Relaxed structures: Fe2CoSn

In Fe2CoSn, every Fe atom was replaced by Ni or Ru. Each began in the structure of Fe2CoSn, and the atoms and the lattice relaxed within its symmetry.

Fe2CoSn (F-43m), spin-polarized, relaxed in PBEsol (Quantum ESPRESSO):
{"group": "F-43m", "cell": {"a": 5.893}, "sites": [["Co", "4b", 0, 0, 0.5], ["Fe", "4a", 0, 0, 0], ["Fe", "4c", 0.25, 0.25, 0.25], ["Sn", "4d", 0.25, 0.25, 0.75]]}

Ni2CoSn (F-43m), spin-polarized, unstable to distortion according to a learned potential, relaxed in PBEsol (Quantum ESPRESSO):
{"group": "F-43m", "cell": {"a": 5.84}, "sites": [["Co", "4b", 0, 0, 0.5], ["Ni", "4a", 0, 0, 0], ["Ni", "4c", 0.25, 0.25, 0.25], ["Sn", "4d", 0.25, 0.25, 0.75]]}

Ru2CoSn (F-43m), spin-polarized, unstable to distortion according to a learned potential, relaxed in r2SCAN (GPAW) (doubtful):
{"group": "F-43m", "cell": {"a": 6.214}, "sites": [["Co", "4b", 0, 0, 0.5], ["Ru", "4a", 0, 0, 0], ["Ru", "4c", 0.25, 0.25, 0.25], ["Sn", "4d", 0.25, 0.25, 0.75]]}

Ru2CoSn (F-43m), held on the lattice of Fe2CoSn, spin-polarized, relaxed in PBEsol (Quantum ESPRESSO):
{"group": "F-43m", "cell": {"a": 5.894}, "sites": [["Co", "4b", 0, 0, 0.5], ["Ru", "4a", 0, 0, 0], ["Ru", "4c", 0.25, 0.25, 0.25], ["Sn", "4d", 0.25, 0.25, 0.75]]}

Ru2CoSn (F-43m), held on the lattice of Fe2CoSn, spin-polarized, relaxed in r2SCAN (GPAW) (doubtful):
{"group": "F-43m", "cell": {"a": 5.982}, "sites": [["Co", "4b", 0, 0, 0.5], ["Ru", "4a", 0, 0, 0], ["Ru", "4c", 0.25, 0.25, 0.25], ["Sn", "4d", 0.25, 0.25, 0.75]]}
